Relaxed structures: La3Y2Sn3

One point defect at a time was put into La3Y2Sn3: Y vacancy; La-on-Y antisite; Y-on-Sn antisite. The perfect cell has 32 atoms. Its lattice was held, and the atoms relaxed.

La3Y2Sn3 (P63/mcm), relaxed in r2SCAN:
{"group": "P6_3/mcm", "cell": {"a": 9.312, "c": 6.83}, "sites": [["La", "6g", 0, 0.2444, 0.25], ["Sn", "6g", 0, 0.3981, 0.75], ["Y", "4d", "1/3", "2/3", 0]]}

La3Y2Sn3 (P63/mcm), relaxed in PBEsol:
{"group": "P6_3/mcm", "cell": {"a": 9.212, "c": 6.637}, "sites": [["La", "6g", 0, 0.2449, 0.25], ["Sn", "6g", 0, 0.3991, 0.75], ["Y", "4d", "1/3", "2/3", 0]]}

A neutral Y vacancy in La3Y2Sn3 (P63/mcm), 32-atom cell, relaxed in r2SCAN:
{"group": "P312", "cell": {"a": 9.312, "c": 13.66}, "sites": [["La", "6l", 0.0005, 0.245, 0.6273], ["La", "6l", 0.0101, 0.2634, 0.1182], ["Sn", "6l", 0.0025, 0.4002, 0.3751], ["Sn", "6l", 0.3988, 0.0175, 0.8679], ["Y", "1d", "1/3", "2/3", 0.5], ["Y", "1e", "2/3", "1/3", 0], ["Y", "1f", "2/3", "1/3", 0.5], ["Y", "2h", "1/3", "2/3", 0.2392], ["Y", "2i", "2/3", "1/3", 0.2537]]}

A neutral Y vacancy in La3Y2Sn3 (P63/mcm), 32-atom cell, relaxed in PBEsol:
{"group": "P312", "cell": {"a": 9.212, "c": 13.273}, "sites": [["La", "6l", 0.001, 0.2451, 0.6275], ["La", "6l", 0.0105, 0.2648, 0.1174], ["Sn", "6l", 0.0022, 0.4013, 0.3745], ["Sn", "6l", 0.399, 0.0174, 0.8681], ["Y", "1d", "1/3", "2/3", 0.5], ["Y", "1e", "2/3", "1/3", 0], ["Y", "1f", "2/3", "1/3", 0.5], ["Y", "2h", "1/3", "2/3", 0.2375], ["Y", "2i", "2/3", "1/3", 0.2544]]}

A neutral La-on-Y antisite in La3Y2Sn3 (P63/mcm), 32-atom cell, relaxed in r2SCAN:
{"group": "P312", "cell": {"a": 9.312, "c": 13.66}, "sites": [["La", "1c", "1/3", "2/3", 0], ["La", "6l", 0.0014, 0.2447, 0.126], ["La", "6l", 0.2442, 0, 0.6247], ["Sn", "6l", 0.0001, 0.3982, 0.3758], ["Sn", "6l", 0.4006, 0.0063, 0.8701], ["Y", "1d", "1/3", "2/3", 0.5], ["Y", "1e", "2/3", "1/3", 0], ["Y", "1f", "2/3", "1/3", 0.5], ["Y", "2h", "1/3", "2/3", 0.2515], ["Y", "2i", "2/3", "1/3", 0.2515]]}

A neutral La-on-Y antisite in La3Y2Sn3 (P63/mcm), 32-atom cell, relaxed in PBEsol:
{"group": "P312", "cell": {"a": 9.212, "c": 13.273}, "sites": [["La", "1c", "1/3", "2/3", 0], ["La", "6l", 0.0008, 0.2448, 0.6248], ["La", "6l", 0.0025, 0.246, 0.1256], ["Sn", "6l", 0.3998, 0.0005, 0.3757], ["Sn", "6l", 0.4018, 0.0072, 0.8701], ["Y", "1d", "1/3", "2/3", 0.5], ["Y", "1e", "2/3", "1/3", 0], ["Y", "1f", "2/3", "1/3", 0.5], ["Y", "2h", "1/3", "2/3", 0.2506], ["Y", "2i", "2/3", "1/3", 0.2518]]}

A neutral Y-on-Sn antisite in La3Y2Sn3 (P63/mcm), 32-atom cell, relaxed in r2SCAN:
{"group": "Amm2", "cell": {"a": 13.66, "b": 16.128, "c": 9.312}, "sites": [["La", "2a", 0, 0, 0.2444], ["La", "2b", 0.5, 0, 0.2474], ["La", "4c", 0.2489, 0, 0.7626], ["La", "4d", 0, 0.1205, 0.866], ["La", "4e", 0.5, 0.122, 0.88], ["La", "8f", 0.2492, 0.1224, 0.1248], ["Sn", "2b", 0.5, 0, 0.603], ["Sn", "4c", 0.2322, 0, 0.4084], ["Sn", "4d", 0, 0.1971, 0.193], ["Sn", "4e", 0.5, 0.1996, 0.2009], ["Sn", "8f", 0.2559, 0.1991, 0.8006], ["Y", "2a", 0, 0, 0.5941], ["Y", "8f", 0.1249, 0.1794, 0.4955], ["Y", "8f", 0.3753, 0.1638, 0.5015]]}

A neutral Y-on-Sn antisite in La3Y2Sn3 (P63/mcm), 32-atom cell, relaxed in PBEsol:
{"group": "Amm2", "cell": {"a": 13.273, "b": 15.955, "c": 9.212}, "sites": [["La", "2a", 0, 0, 0.2418], ["La", "2b", 0.5, 0, 0.2494], ["La", "4c", 0.2477, 0, 0.7629], ["La", "4d", 0, 0.1206, 0.8677], ["La", "4e", 0.5, 0.1214, 0.8805], ["La", "8f", 0.2489, 0.1224, 0.1242], ["Sn", "2b", 0.5, 0, 0.6034], ["Sn", "4c", 0.2326, 0, 0.4086], ["Sn", "4d", 0, 0.1979, 0.1949], ["Sn", "4e", 0.5, 0.2007, 0.2015], ["Sn", "8f", 0.2561, 0.1996, 0.7998], ["Y", "2a", 0, 0, 0.5901], ["Y", "8f", 0.1256, 0.178, 0.4961], ["Y", "8f", 0.3753, 0.1635, 0.5007]]}
